Relaxed structures: AuAl2

In AuAl2, every Au atom was replaced by Ni, Cu, Ag or Pt. Each began in the structure of AuAl2, and the atoms and the lattice relaxed within its symmetry.

NiAl2 (Fm-3m), held on the lattice of AuAl2, spin-polarized, relaxed in PBEsol (VASP):
{"group": "Fm-3m", "cell": {"a": 6.0}, "sites": [["Al", "8c", 0.25, 0.25, 0.25], ["Ni", "4a", 0, 0, 0]]}
